Cubic TiIrAgCu from first principles

TiIrAgCu was derived from TiIrPdCu (F-43m) by replacing Pd by Ag.

We optimised the atoms and lattice with plane-wave r2SCAN in our DFT code, keeping the symmetry. For comparison we relaxed it with the hybrid HSE06 (our DFT code), PBEsol (our DFT code) and the machine-learned potential PET-OMAD-S.

Computing times, on virtual CPUs of a shared AMD EPYC server
Method | k-points | One run
r2SCAN (our DFT code) | 11×11×11 | 32 s on 1 CPU
r2SCAN (GPAW) | 11×11×11 | not given
PBEsol (our DFT code) | 11×11×11 | 22 s on 1 CPU
r2SCAN+SOC (our DFT code) | 11×11×11 | 72 s on 1 CPU
rMS-RPBEl (VASP) | 11×11×11 | not given
HSE12s (our DFT code) | 9×9×9 | 57 s on 4 CPUs
HSE06 (our DFT code) | 9×9×9 | 43 s on 4 CPUs
PET-OMAD-S | n/a | under 1 s on 1 CPU
One run is the wall time to compute the 4-atom cell from scratch, at fixed geometry with those k-points, plus any analysis of its bands, orbitals and charges, which differs between methods.

A machine-learned potential finds that this structure, once disturbed, distorts and gains at least 51 meV per atom. The Fermi velocity is from interpolated bands, which at times puts it 10 to 20% too low. HSE06 tends to make a metal's bands too wide and its moments too large, so a GGA is often nearer to measurement. The density of states is a broadened average over interpolated bands, and can be 20% or more from the value at the Fermi level itself.

{"space_group": "F-43m (No. 216)", "abc_angstrom": [6.155, 6.155, 6.155], "angles": [90, 90, 90], "sites": [["Ti", "4a", 0, 0, 0], ["Cu", "4b", 0, 0, 0.5], ["Ag", "4d", 0.25, 0.25, 0.75], ["Ir", "4c", 0.25, 0.25, 0.25]]}

Property | r2SCAN | HSE06 | PBEsol | PET-OMAD-S
Formation energy (eV/atom) | −0.186 | −0.182 | −0.161 | −0.180
Volume per atom (Å³) | 14.58 | 14.62 | 14.32 | 14.26
Density of states at E_F (states/eV per atom) | 0.62 | 0.53 | 0.64 | n/a
Highest phonon at Γ (cm⁻¹) | n/a | 243 | 243 | 242
Mean Fermi velocity (10⁵ m/s) | 4.2 | 5.1 | 4.1 | n/a

It has no band gap in r2SCAN, and the states at the Fermi level are mainly Ti d and Ir d. It has none in HSE12s or HSE06 either. Local-orbital vdW-DF2 in the program SIESTA disagrees on the volume per atom, giving 16.09 Å³.

At 0 K, PBEsol finds it unstable against strain, though HSE06 finds no imaginary vibration at the zone centre.